Relaxed structures: Y8Sc4In4SN15

A second S atom was put on N sites at different distances from the first, in S-doped Y2ScInN4. All runs used one cell of 32 atoms, in which the atoms and the lattice relaxed.

Y8Sc4In4SN15 (I4mm), relaxed in r2SCAN:
{"group": "I4mm", "cell": {"a": 6.81, "c": 19.063}, "sites": [["In", "8c", 0.235, 0.235, 0.6292], ["N", "2a", 0, 0, 0.3696], ["N", "2a", 0, 0, 0.6299], ["N", "2a", 0, 0, 0.8688], ["N", "4b", 0, 0.5, 0.1304], ["N", "4b", 0, 0.5, 0.3685], ["N", "8c", 0.2486, 0.2486, 0.7485], ["N", "8c", 0.2492, 0.2492, 0.5005], ["S", "2a", 0, 0, 0.1287], ["Sc", "2a", 0, 0, 0.2586], ["Sc", "2a", 0, 0, 0.7512], ["Sc", "4b", 0, 0.5, 0.2484], ["Y", "2a", 0, 0, 0.5007], ["Y", "2a", 0, 0, 0.9919], ["Y", "4b", 0, 0.5, 0.0049], ["Y", "8c", 0.25, 0.25, 0.8709]]}

Y8Sc4In4SN15 (I4mm), relaxed in PBEsol:
{"group": "I4mm", "cell": {"a": 6.765, "c": 18.952}, "sites": [["In", "8c", 0.2351, 0.2351, 0.6292], ["N", "2a", 0, 0, 0.3699], ["N", "2a", 0, 0, 0.6299], ["N", "2a", 0, 0, 0.8687], ["N", "4b", 0, 0.5, 0.1302], ["N", "4b", 0, 0.5, 0.3683], ["N", "8c", 0.2488, 0.2488, 0.7489], ["N", "8c", 0.2493, 0.2493, 0.4995], ["S", "2a", 0, 0, 0.1287], ["Sc", "2a", 0, 0, 0.2588], ["Sc", "2a", 0, 0, 0.7514], ["Sc", "4b", 0, 0.5, 0.249], ["Y", "2a", 0, 0, 0.5009], ["Y", "2a", 0, 0, 0.9918], ["Y", "4b", 0, 0.5, 0.0048], ["Y", "8c", 0.2499, 0.2499, 0.3712]]}

Y8Sc4In4SN15 (I4mm), relaxed in r2SCAN+rVV10:
{"group": "I4mm", "cell": {"a": 6.793, "c": 19.016}, "sites": [["In", "8c", 0.235, 0.235, 0.629], ["N", "2a", 0, 0, 0.3699], ["N", "2a", 0, 0, 0.6299], ["N", "2a", 0, 0, 0.8688], ["N", "4b", 0, 0.5, 0.1303], ["N", "4b", 0, 0.5, 0.3687], ["N", "8c", 0.2487, 0.2487, 0.7484], ["N", "8c", 0.2492, 0.2492, 0.5005], ["S", "2a", 0, 0, 0.1287], ["Sc", "2a", 0, 0, 0.2586], ["Sc", "2a", 0, 0, 0.7511], ["Sc", "4b", 0, 0.5, 0.2483], ["Y", "2a", 0, 0, 0.5008], ["Y", "2a", 0, 0, 0.992], ["Y", "4b", 0, 0.5, 0.0048], ["Y", "8c", 0.25, 0.25, 0.871]]}

Y4Sc2In2SN7 (Cm), close pair, relaxed in r2SCAN:
{"group": "Cm", "cell": {"a": 9.679, "b": 9.683, "c": 10.814, "beta": 116.31}, "sites": [["In", "2a", 0.1114, 0.5, 0.7516], ["In", "2a", 0.1542, 0, 0.7734], ["In", "4b", 0.369, 0.2346, 0.7376], ["N", "2a", 0.1274, 0.5, 0.2574], ["N", "2a", 0.1299, 0, 0.2591], ["N", "2a", 0.2511, 0.5, 0.0018], ["N", "2a", 0.2532, 0, 0.002], ["N", "2a", 0.3721, 0, 0.7416], ["N", "2a", 0.4971, 0, 0.4988], ["N", "4b", 0.0004, 0.2508, 0.9991], ["N", "4b", 0.12, 0.2554, 0.7406], ["N", "4b", 0.2495, 0.247, 0.5007], ["N", "4b", 0.38, 0.2493, 0.2604], ["S", "2a", 0.004, 0, 0.5129], ["S", "2a", 0.3704, 0.5, 0.7398], ["Sc", "2a", 0.2228, 0.5, 0.479], ["Sc", "2a", 0.2607, 0, 0.4934], ["Sc", "4b", 0.4995, 0.2341, 0.5008], ["Y", "2a", 0.0035, 0.5, 0.0029], ["Y", "2a", 0.0081, 0, 0.0142], ["Y", "2a", 0.3711, 0.5, 0.2437], ["Y", "2a", 0.3745, 0, 0.2498], ["Y", "4b", 0.1285, 0.2492, 0.2576], ["Y", "4b", 0.2472, 0.2521, 0.9926]]}

Y4Sc2In2SN7 (Cm), close pair, relaxed in PBEsol:
{"group": "Cm", "cell": {"a": 9.609, "b": 9.613, "c": 10.746, "beta": 116.27}, "sites": [["In", "2a", 0.1121, 0.5, 0.7523], ["In", "2a", 0.1547, 0, 0.7749], ["In", "4b", 0.3686, 0.2348, 0.7373], ["N", "2a", 0.1274, 0.5, 0.2569], ["N", "2a", 0.1298, 0, 0.2592], ["N", "2a", 0.252, 0.5, 0.003], ["N", "2a", 0.2542, 0, 0.0041], ["N", "2a", 0.3719, 0, 0.7412], ["N", "2a", 0.4968, 0, 0.4978], ["N", "4b", 0.0014, 0.2506, 0.0008], ["N", "4b", 0.1203, 0.2546, 0.7407], ["N", "4b", 0.2489, 0.2473, 0.4992], ["N", "4b", 0.3801, 0.2494, 0.2606], ["S", "2a", 0.004, 0, 0.5133], ["S", "2a", 0.3705, 0.5, 0.7394], ["Sc", "2a", 0.2226, 0.5, 0.4783], ["Sc", "2a", 0.2602, 0, 0.493], ["Sc", "4b", 0.4985, 0.2343, 0.4992], ["Y", "2a", 0.0035, 0.5, 0.0028], ["Y", "2a", 0.0081, 0, 0.0145], ["Y", "2a", 0.3713, 0.5, 0.2442], ["Y", "2a", 0.3744, 0, 0.2496], ["Y", "4b", 0.1281, 0.2493, 0.2568], ["Y", "4b", 0.2475, 0.252, 0.9931]]}

Y4Sc2In2SN7 (Cm), close pair, relaxed in r2SCAN+rVV10:
{"group": "Cm", "cell": {"a": 9.654, "b": 9.659, "c": 10.777, "beta": 116.32}, "sites": [["In", "2a", 0.1117, 0.5, 0.752], ["In", "2a", 0.1543, 0, 0.7735], ["In", "4b", 0.3695, 0.2347, 0.7386], ["N", "2a", 0.1273, 0.5, 0.257], ["N", "2a", 0.1299, 0, 0.2591], ["N", "2a", 0.2509, 0.5, 0.0009], ["N", "2a", 0.2533, 0, 0.002], ["N", "2a", 0.3721, 0, 0.7418], ["N", "2a", 0.4972, 0, 0.4993], ["N", "4b", 0, 0.2507, 0.9982], ["N", "4b", 0.1202, 0.2549, 0.7406], ["N", "4b", 0.2497, 0.2471, 0.501], ["N", "4b", 0.3796, 0.2493, 0.2596], ["S", "2a", 0.0038, 0, 0.5128], ["S", "2a", 0.3704, 0.5, 0.7397], ["Sc", "2a", 0.2228, 0.5, 0.4791], ["Sc", "2a", 0.2607, 0, 0.4938], ["Sc", "4b", 0.4995, 0.2342, 0.5012], ["Y", "2a", 0.0034, 0.5, 0.0027], ["Y", "2a", 0.0081, 0, 0.0141], ["Y", "2a", 0.371, 0.5, 0.2434], ["Y", "2a", 0.3744, 0, 0.2498], ["Y", "4b", 0.1284, 0.2492, 0.2574], ["Y", "4b", 0.2475, 0.2519, 0.9929]]}

Y4Sc2In2SN7 (I4mm), middle pair, relaxed in r2SCAN:
{"group": "I4mm", "cell": {"a": 6.869, "c": 19.354}, "sites": [["In", "8c", 0.2361, 0.2361, 0.6296], ["N", "2a", 0, 0, 0.6318], ["N", "2a", 0, 0, 0.8684], ["N", "4b", 0, 0.5, 0.1309], ["N", "4b", 0, 0.5, 0.3682], ["N", "8c", 0.2481, 0.2481, 0.7476], ["N", "8c", 0.2499, 0.2499, 0.502], ["S", "2a", 0, 0, 0.1263], ["S", "2a", 0, 0, 0.3751], ["Sc", "2a", 0, 0, 0.2504], ["Sc", "2a", 0, 0, 0.7483], ["Sc", "4b", 0, 0.5, 0.2477], ["Y", "2a", 0, 0, 0.5099], ["Y", "2a", 0, 0, 0.993], ["Y", "4b", 0, 0.5, 0.0042], ["Y", "8c", 0.2381, 0.2381, 0.8695]]}

Y4Sc2In2SN7 (I4mm), middle pair, relaxed in PBEsol:
{"group": "I4mm", "cell": {"a": 6.82, "c": 19.236}, "sites": [["In", "8c", 0.2362, 0.2362, 0.6297], ["N", "2a", 0, 0, 0.632], ["N", "2a", 0, 0, 0.8682], ["N", "4b", 0, 0.5, 0.1304], ["N", "4b", 0, 0.5, 0.3682], ["N", "8c", 0.2486, 0.2486, 0.7483], ["N", "8c", 0.2499, 0.2499, 0.5007], ["S", "2a", 0, 0, 0.1259], ["S", "2a", 0, 0, 0.3753], ["Sc", "2a", 0, 0, 0.2505], ["Sc", "2a", 0, 0, 0.7489], ["Sc", "4b", 0, 0.5, 0.2486], ["Y", "2a", 0, 0, 0.5099], ["Y", "2a", 0, 0, 0.9924], ["Y", "4b", 0, 0.5, 0.0038], ["Y", "8c", 0.2384, 0.2384, 0.8701]]}

Y4Sc2In2SN7 (I4mm), middle pair, relaxed in r2SCAN+rVV10:
{"group": "I4mm", "cell": {"a": 6.851, "c": 19.3}, "sites": [["In", "8c", 0.2361, 0.2361, 0.6295], ["N", "2a", 0, 0, 0.6318], ["N", "2a", 0, 0, 0.8684], ["N", "4b", 0, 0.5, 0.1306], ["N", "4b", 0, 0.5, 0.3685], ["N", "8c", 0.2482, 0.2482, 0.7476], ["N", "8c", 0.25, 0.25, 0.502], ["S", "2a", 0, 0, 0.1262], ["S", "2a", 0, 0, 0.3752], ["Sc", "2a", 0, 0, 0.2504], ["Sc", "2a", 0, 0, 0.7484], ["Sc", "4b", 0, 0.5, 0.2477], ["Y", "2a", 0, 0, 0.5099], ["Y", "2a", 0, 0, 0.9929], ["Y", "4b", 0, 0.5, 0.004], ["Y", "8c", 0.2382, 0.2382, 0.8697]]}

Y4Sc2In2SN7 (Imm2), far pair, relaxed in r2SCAN:
{"group": "Imm2", "cell": {"a": 6.886, "b": 6.887, "c": 19.246}, "sites": [["In", "8e", 0.2348, 0.2659, 0.371], ["N", "2a", 0, 0, 0.3705], ["N", "2a", 0, 0, 0.6308], ["N", "2a", 0, 0, 0.8683], ["N", "2b", 0, 0.5, 0.1313], ["N", "2b", 0, 0.5, 0.37], ["N", "2b", 0, 0.5, 0.63], ["N", "8e", 0.2484, 0.2503, 0.4979], ["N", "8e", 0.2491, 0.2524, 0.2523], ["S", "2a", 0, 0, 0.1281], ["S", "2b", 0, 0.5, 0.8712], ["Sc", "2a", 0, 0, 0.261], ["Sc", "2a", 0, 0, 0.7555], ["Sc", "2b", 0, 0.5, 0.2484], ["Sc", "2b", 0, 0.5, 0.7415], ["Y", "2a", 0, 0, 0.4927], ["Y", "2a", 0, 0, 0.9879], ["Y", "2b", 0, 0.5, 0.0083], ["Y", "2b", 0, 0.5, 0.5007], ["Y", "8e", 0.2365, 0.2363, 0.6297]]}

Y4Sc2In2SN7 (Imm2), far pair, relaxed in PBEsol:
{"group": "Imm2", "cell": {"a": 6.834, "b": 6.835, "c": 19.14}, "sites": [["In", "8e", 0.235, 0.2343, 0.3711], ["N", "2a", 0, 0, 0.1313], ["N", "2a", 0, 0, 0.3701], ["N", "2a", 0, 0, 0.6297], ["N", "2b", 0, 0.5, 0.3707], ["N", "2b", 0, 0.5, 0.631], ["N", "2b", 0, 0.5, 0.8683], ["N", "8e", 0.2487, 0.2498, 0.4991], ["N", "8e", 0.2492, 0.2481, 0.2517], ["S", "2a", 0, 0, 0.8713], ["S", "2b", 0, 0.5, 0.1281], ["Sc", "2a", 0, 0, 0.2481], ["Sc", "2a", 0, 0, 0.7413], ["Sc", "2b", 0, 0.5, 0.2605], ["Sc", "2b", 0, 0.5, 0.7546], ["Y", "2a", 0, 0, 0.0085], ["Y", "2a", 0, 0, 0.5007], ["Y", "2b", 0, 0.5, 0.4931], ["Y", "2b", 0, 0.5, 0.9883], ["Y", "8e", 0.2368, 0.2633, 0.6292]]}

Y4Sc2In2SN7 (Imm2), far pair, relaxed in r2SCAN+rVV10:
{"group": "Imm2", "cell": {"a": 6.868, "b": 6.869, "c": 19.195}, "sites": [["In", "8e", 0.2348, 0.2658, 0.3711], ["N", "2a", 0, 0, 0.3706], ["N", "2a", 0, 0, 0.6306], ["N", "2a", 0, 0, 0.8683], ["N", "2b", 0, 0.5, 0.1313], ["N", "2b", 0, 0.5, 0.3701], ["N", "2b", 0, 0.5, 0.6299], ["N", "8e", 0.2485, 0.2502, 0.498], ["N", "8e", 0.2491, 0.2523, 0.2523], ["S", "2a", 0, 0, 0.128], ["S", "2b", 0, 0.5, 0.8712], ["Sc", "2a", 0, 0, 0.2609], ["Sc", "2a", 0, 0, 0.7554], ["Sc", "2b", 0, 0.5, 0.2485], ["Sc", "2b", 0, 0.5, 0.7416], ["Y", "2a", 0, 0, 0.4929], ["Y", "2a", 0, 0, 0.988], ["Y", "2b", 0, 0.5, 0.0083], ["Y", "2b", 0, 0.5, 0.5007], ["Y", "8e", 0.2366, 0.2364, 0.6295]]}
